Relaxed structures: GaAl3N4

A uniaxial stress strained GaAl3N4 along [100]. Positive strain is tensile. Indices refer to the conventional cell of the ordered crystal (Amm2). On the cubic axes of the simpler crystal in which Al and Ga aren't told apart, [100] is of the type <110>. The atoms and the rest of the lattice relaxed, so that the only stress is the imposed one.

GaAl3N4 (Amm2), relaxed in r2SCAN-L (VASP):
{"group": "Amm2", "cell": {"a": 3.112, "b": 6.228, "c": 8.806}, "sites": [["Al", "2a", 0, 0, 0.4999], ["Al", "4e", 0.5, 0.2494, 0.75], ["Ga", "2a", 0, 0, 0.0001], ["N", "2b", 0.5, 0, 0.1313], ["N", "2b", 0.5, 0, 0.625], ["N", "4d", 0, 0.2441, 0.3719]]}

GaAl3N4 (Amm2), -1% uniaxial strain along [100], relaxed in r2SCAN (VASP):
{"group": "Amm2", "cell": {"a": 3.082, "b": 6.22, "c": 8.849}, "sites": [["Al", "2a", 0, 0, 0.4999], ["Al", "4e", 0.5, 0.2496, 0.7497], ["Ga", "2a", 0, 0, 0.9993], ["N", "2b", 0.5, 0, 0.131], ["N", "2b", 0.5, 0, 0.6255], ["N", "4d", 0, 0.2442, 0.3724]]}

GaAl3N4 (Amm2), -1% uniaxial strain along [100], relaxed in PBEsol (Quantum ESPRESSO):
{"group": "Amm2", "cell": {"a": 3.087, "b": 6.227, "c": 8.86}, "sites": [["Al", "2a", 0, 0, 0.4999], ["Al", "4e", 0.5, 0.2495, 0.7497], ["Ga", "2a", 0, 0, 0.9994], ["N", "2b", 0.5, 0, 0.1304], ["N", "2b", 0.5, 0, 0.6254], ["N", "4d", 0, 0.2449, 0.3727]]}

GaAl3N4 (Amm2), -1% uniaxial strain along [100], relaxed in r2SCAN-L (VASP):
{"group": "Amm2", "cell": {"a": 3.08, "b": 6.221, "c": 8.858}, "sites": [["Al", "2a", 0, 0, 0.4996], ["Al", "4e", 0.5, 0.2493, 0.7497], ["Ga", "2a", 0, 0, 0.9998], ["N", "2b", 0.5, 0, 0.1316], ["N", "2b", 0.5, 0, 0.6252], ["N", "4d", 0, 0.2442, 0.3722]]}

GaAl3N4 (Amm2), +1% uniaxial strain along [100], relaxed in r2SCAN (VASP):
{"group": "Amm2", "cell": {"a": 3.144, "b": 6.235, "c": 8.744}, "sites": [["Al", "2a", 0, 0, 0.5004], ["Al", "4e", 0.5, 0.2495, 0.7503], ["Ga", "2a", 0, 0, 0.0002], ["N", "2b", 0.5, 0, 0.1306], ["N", "2b", 0.5, 0, 0.6249], ["N", "4d", 0, 0.2444, 0.3717]]}

GaAl3N4 (Amm2), +1% uniaxial strain along [100], relaxed in PBEsol (Quantum ESPRESSO):
{"group": "Amm2", "cell": {"a": 3.149, "b": 6.243, "c": 8.751}, "sites": [["Al", "2a", 0, 0, 0.5005], ["Al", "4e", 0.5, 0.2494, 0.7504], ["Ga", "2a", 0, 0, 0.0002], ["N", "2b", 0.5, 0, 0.1299], ["N", "2b", 0.5, 0, 0.6248], ["N", "4d", 0, 0.245, 0.3719]]}

GaAl3N4 (Amm2), +1% uniaxial strain along [100], relaxed in r2SCAN-L (VASP):
{"group": "Amm2", "cell": {"a": 3.143, "b": 6.236, "c": 8.753}, "sites": [["Al", "2a", 0, 0, 0.5002], ["Al", "4e", 0.5, 0.2494, 0.7503], ["Ga", "2a", 0, 0, 0.0004], ["N", "2b", 0.5, 0, 0.131], ["N", "2b", 0.5, 0, 0.6248], ["N", "4d", 0, 0.2441, 0.3715]]}

GaAl3N4 (Amm2), +2% uniaxial strain along [100], relaxed in r2SCAN (VASP):
{"group": "Amm2", "cell": {"a": 3.175, "b": 6.243, "c": 8.689}, "sites": [["Al", "2a", 0, 0, 0.5006], ["Al", "4e", 0.5, 0.2495, 0.7506], ["Ga", "2a", 0, 0, 0.0006], ["N", "2b", 0.5, 0, 0.1304], ["N", "2b", 0.5, 0, 0.6246], ["N", "4d", 0, 0.2444, 0.3713]]}

GaAl3N4 (Amm2), +2% uniaxial strain along [100], relaxed in PBEsol (Quantum ESPRESSO):
{"group": "Amm2", "cell": {"a": 3.18, "b": 6.251, "c": 8.694}, "sites": [["Al", "2a", 0, 0, 0.5007], ["Al", "4e", 0.5, 0.2494, 0.7507], ["Ga", "2a", 0, 0, 0.0006], ["N", "2b", 0.5, 0, 0.1297], ["N", "2b", 0.5, 0, 0.6245], ["N", "4d", 0, 0.245, 0.3716]]}

GaAl3N4 (Amm2), +2% uniaxial strain along [100], relaxed in r2SCAN-L (VASP):
{"group": "Amm2", "cell": {"a": 3.174, "b": 6.244, "c": 8.698}, "sites": [["Al", "2a", 0, 0, 0.5005], ["Al", "4e", 0.5, 0.2494, 0.7506], ["Ga", "2a", 0, 0, 0.0007], ["N", "2b", 0.5, 0, 0.1308], ["N", "2b", 0.5, 0, 0.6245], ["N", "4d", 0, 0.2441, 0.3712]]}

GaAl3N4 (Amm2), +2% uniaxial strain along [100], other dimensions held, relaxed in r2SCAN (VASP):
{"group": "Amm2", "cell": {"a": 3.175, "b": 6.227, "c": 8.797}, "sites": [["Al", "2a", 0, 0, 0.5005], ["Al", "4e", 0.5, 0.2494, 0.7506], ["Ga", "2a", 0, 0, 0.0008], ["N", "2b", 0.5, 0, 0.1303], ["N", "2b", 0.5, 0, 0.6244], ["N", "4d", 0, 0.2445, 0.3713]]}

GaAl3N4 (Amm2), +2% uniaxial strain along [100], other dimensions held, relaxed in PBEsol (Quantum ESPRESSO):
{"group": "Amm2", "cell": {"a": 3.18, "b": 6.235, "c": 8.807}, "sites": [["Al", "2a", 0, 0, 0.5007], ["Al", "4e", 0.5, 0.2494, 0.7507], ["Ga", "2a", 0, 0, 0.0008], ["N", "2b", 0.5, 0, 0.1295], ["N", "2b", 0.5, 0, 0.6244], ["N", "4d", 0, 0.2451, 0.3716]]}

GaAl3N4 (Amm2), +2% uniaxial strain along [100], other dimensions held, relaxed in r2SCAN-L (VASP):
{"group": "Amm2", "cell": {"a": 3.174, "b": 6.228, "c": 8.806}, "sites": [["Al", "2a", 0, 0, 0.5004], ["Al", "4e", 0.5, 0.2494, 0.7506], ["Ga", "2a", 0, 0, 0.001], ["N", "2b", 0.5, 0, 0.1308], ["N", "2b", 0.5, 0, 0.6244], ["N", "4d", 0, 0.2443, 0.3712]]}
